Crystal record: NiAgIn2 (P2/m)

NiAgIn2 was derived from NiAuIn2 (P2/m; itself made from NiIn by substitution) by replacing Au by Ag.

How was it computed?
VASP relaxed the cell in PBEsol, with PBE PAW potentials (Ni, Ag, In_d), a 500 eV cutoff, Gaussian smearing of 0.1 eV. A copy was also relaxed with the machine-learned potential MACE-MPA-0.

Computing times, on virtual CPUs of a shared server
Method | k-points | One run
PBEsol (VASP) | 6×7×4 | 2 min on 8 CPUs
revTPSS (VASP) | 6×7×4 | 4.4 min on 16 CPUs
MACE-MPA-0 | n/a | under 1 s on 1 CPU
One run is the wall time to compute the 12-atom cell from scratch, at fixed geometry with those k-points, plus any analysis of its bands, orbitals and charges, which differs between methods.

The density of states is a broadened average over interpolated bands, and can be 20% or more from the value at the Fermi level itself. The properties listed below are for a state with no moment on Ni.

What does the calculation predict?
Formation energy (eV/atom): PBEsol gives −0.093, MACE-MPA-0 gives −0.059
Volume per atom (Å³): PBEsol gives 19.26, MACE-MPA-0 gives 20.42
Bulk modulus (GPa): MACE-MPA-0 gives 73
Density of states within 0.4 eV of E_F (states/eV per atom): PBEsol gives 0.38

It has no band gap in PBEsol.

What is known of its stability?
At 0 K, MACE-MPA-0 finds no imaginary vibration in a supercell of 48 atoms.

Where are the atoms?
data_NiAgIn2
_symmetry_space_group_name_H-M 'P2/m'
_symmetry_Int_Tables_number 10
_cell_length_a 5.574
_cell_length_b 4.467
_cell_length_c 9.281
_cell_angle_alpha 90
_cell_angle_beta 91.11
_cell_angle_gamma 90
loop_
_atom_site_label
_atom_site_fract_x
_atom_site_fract_y
_atom_site_fract_z
Ni1 0.5 0 0.5
Ni2 0 0 0.5
Ni3 0.5 0 0
In1 0.248 0.5 0.446
In2 0.739 0 0.259
In3 0.2757 0.5 0.0765
Ag1 0.2455 0 0.2579
Ag2 0 0 0